Relaxed structures: InGa2ScN4

Films of InGa2ScN4 with (11-20) faces were cut to different thicknesses. Each has the bulk's composition, and bare surfaces. Indices refer to the conventional cell of the ordered crystal (P3m1). The in-plane lattice was held at the bulk's, and all atoms relaxed.

InGa2ScN4 (P3m1), relaxed in PBEsol:
{"group": "P3m1", "cell": {"a": 3.343, "c": 10.815}, "sites": [["Ga", "1a", 0, 0, 0.4911], ["Ga", "1b", "1/3", "2/3", 0.2579], ["In", "1b", "1/3", "2/3", 0.745], ["N", "1a", 0, 0, 0.2036], ["N", "1a", 0, 0, 0.6702], ["N", "1b", "1/3", "2/3", 0.4387], ["N", "1b", "1/3", "2/3", 0.945], ["Sc", "1a", 0, 0, 0.0085]]}

The (11-20) surface of InGa2ScN4 (P3m1), 5.0 Å film, relaxed in PBEsol:
24
Lattice="10.8154 0 0 0 5.7904 0 0 0 16.3433" pbc="T T F"
N 3.563 4.899 6.349
Sc 10.756 4.795 6.444
N 0.606 2.9 6.457
In 2.662 3.029 6.522
N 6.11 2.898 6.588
N 8.791 4.735 6.644
Ga 7.939 3.095 6.809
Ga 5.349 4.602 6.763
Ga 5.499 1.887 8.172
N 8.647 1.857 8.172
N 3.546 1.959 8.172
Sc 10.772 1.951 8.172
N 0.604 5.749 8.172
In 2.765 5.788 8.172
N 6.093 5.787 8.172
Ga 8.1 5.759 8.172
Ga 7.939 3.095 9.534
Ga 5.349 4.602 9.58
N 8.791 4.735 9.699
N 6.11 2.898 9.755
In 2.662 3.029 9.821
N 0.606 2.9 9.886
Sc 10.756 4.795 9.899
N 3.563 4.899 9.994

The (11-20) surface of InGa2ScN4 (P3m1), 6.7 Å film, relaxed in PBEsol:
32
Lattice="10.8154 0 0 0 5.7904 0 0 0 18.0149" pbc="T T F"
N 3.576 4.886 6.306
N 0.603 2.916 6.45
Sc 10.753 4.803 6.401
In 2.661 3.03 6.523
N 6.124 2.934 6.673
N 8.815 4.711 6.734
Ga 5.334 4.616 6.844
Ga 7.941 3.091 6.949
In 2.747 0 8.062
Ga 5.474 1.889 8.14
Sc 10.768 1.95 8.136
N 3.528 1.961 8.141
N 0.601 5.769 8.094
Ga 8.062 5.774 8.134
N 6.075 0.002 8.178
N 8.653 1.854 8.208
N 6.075 2.897 9.837
N 8.653 4.749 9.807
N 0.601 2.873 9.921
Ga 8.062 2.878 9.881
Ga 5.474 4.784 9.875
Sc 10.768 4.845 9.879
N 3.528 4.856 9.874
In 2.747 2.895 9.953
Ga 7.941 0.196 11.066
Ga 5.334 1.721 11.171
N 6.124 0.039 11.342
N 8.815 1.815 11.281
In 2.661 0.135 11.492
N 0.603 0.02 11.565
Sc 10.753 1.908 11.614
N 3.576 1.991 11.709

The (11-20) surface of InGa2ScN4 (P3m1), 8.4 Å film, relaxed in PBEsol:
40
Lattice="10.8154 0 0 0 5.7904 0 0 0 19.6865" pbc="T T F"
N 3.6 4.895 6.286
N 0.61 2.927 6.391
Sc 10.741 4.811 6.384
In 2.672 3.041 6.459
N 6.133 2.93 6.693
N 8.819 4.718 6.781
Ga 5.343 4.613 6.858
Ga 7.942 3.1 6.974
In 2.746 5.782 8.049
N 3.524 1.954 8.077
Sc 10.775 1.956 8.078
N 0.596 5.771 8.083
N 6.074 0.009 8.216
Ga 5.467 1.898 8.183
Ga 8.062 5.767 8.219
N 8.661 1.853 8.251
N 0.59 2.879 9.843
In 2.748 2.889 9.843
N 6.038 2.867 9.843
Ga 8.026 2.865 9.843
Ga 5.474 4.8 9.843
N 8.616 4.779 9.843
Sc 10.743 4.833 9.843
N 3.52 4.868 9.843
N 8.661 1.853 11.436
N 6.074 0.009 11.471
Ga 5.467 1.898 11.503
Ga 8.062 5.767 11.468
N 3.524 1.954 11.609
Sc 10.775 1.956 11.608
N 0.596 5.771 11.604
In 2.746 5.782 11.637
Ga 7.942 3.1 12.713
Ga 5.343 4.613 12.828
N 8.819 4.718 12.906
N 6.133 2.93 12.993
In 2.672 3.041 13.228
N 0.61 2.927 13.295
Sc 10.741 4.811 13.303
N 3.6 4.895 13.4
